Relaxed structures: MgZnO2

Films of MgZnO2 with (11-20) faces were cut to different thicknesses. Each has the bulk's composition, and bare surfaces. Indices refer to the conventional cell of the ordered crystal (R-3m). On the cubic axes of the simpler crystal in which Mg and Zn aren't told apart, (11-20) is of the type {110}. The in-plane lattice was held at the bulk's, and all atoms relaxed.

The (11-20) surface of MgZnO2 (R-3m), 4.5 Å film, relaxed in PBEsol (VASP):
12
Lattice="5.1732 0 0 -1.7479 4.9063 0 0 0 16.0072" pbc="T T F"
O 0.957 1.152 6.54
O 2.468 3.754 6.54
Zn 2.587 0 6.599
Mg -0.874 2.453 6.574
Mg 0 0 8.004
O 3.551 1.278 8.004
Zn 1.713 2.453 8.004
O -0.125 3.628 8.004
Zn 2.587 0 9.408
Mg -0.874 2.453 9.433
O 0.957 1.152 9.467
O 2.468 3.754 9.467

The (11-20) surface of MgZnO2 (R-3m), 6.0 Å film, relaxed in PBEsol (VASP):
16
Lattice="5.1732 0 0 -1.7479 4.9063 0 0 0 17.5108" pbc="T T F"
O 0.896 1.174 6.536
O 2.53 3.732 6.536
Mg -0.874 2.453 6.606
Zn 2.587 0 6.674
Zn 1.713 2.453 7.84
Mg 0 0 7.923
O 3.499 1.26 7.976
O -0.073 3.647 7.976
O 0.801 1.193 9.535
O 2.625 3.713 9.535
Mg -0.874 2.453 9.588
Zn 2.587 0 9.671
Zn 1.713 2.453 10.836
Mg 0 0 10.905
O 3.404 1.279 10.974
O 0.022 3.627 10.974

The (11-20) surface of MgZnO2 (R-3m), 7.5 Å film, relaxed in PBEsol (VASP):
20
Lattice="5.1732 0 0 -1.7479 4.9063 0 0 0 19.0144" pbc="T T F"
O 0.921 1.171 6.542
O 2.504 3.735 6.542
Zn 2.587 0 6.635
Mg -0.874 2.453 6.595
Mg 0 0 7.947
Zn 1.713 2.453 7.92
O 3.52 1.256 7.986
O -0.095 3.65 7.986
Zn 2.587 0 9.507
O 0.864 1.198 9.507
Mg -0.874 2.453 9.507
O 2.561 3.708 9.507
O 3.52 1.256 11.029
O -0.095 3.65 11.029
Mg 0 0 11.067
Zn 1.713 2.453 11.094
Zn 2.587 0 12.379
Mg -0.874 2.453 12.419
O 0.921 1.171 12.472
O 2.504 3.735 12.472

The (11-20) surface of MgZnO2 (R-3m), 9.0 Å film, relaxed in PBEsol (VASP):
24
Lattice="5.1732 0 0 -1.7479 4.9063 0 0 0 20.518" pbc="T T F"
O 0.909 1.174 6.538
O 2.516 3.733 6.538
Mg -0.874 2.453 6.598
Zn 2.587 0 6.651
Mg 0 0 7.936
Zn 1.713 2.453 7.883
O 3.511 1.255 7.981
O -0.085 3.652 7.981
O 0.834 1.204 9.515
Mg -0.874 2.453 9.53
O 2.591 3.703 9.515
Zn 2.587 0 9.575
Zn 1.713 2.453 10.944
Mg 0 0 10.988
O 3.465 1.25 11.003
O -0.039 3.657 11.003
O 0.788 1.198 12.537
O 2.637 3.708 12.537
Zn 2.587 0 12.635
Mg -0.874 2.453 12.583
Mg 0 0 13.92
Zn 1.713 2.453 13.867
O 3.39 1.279 13.98
O 0.036 3.627 13.98
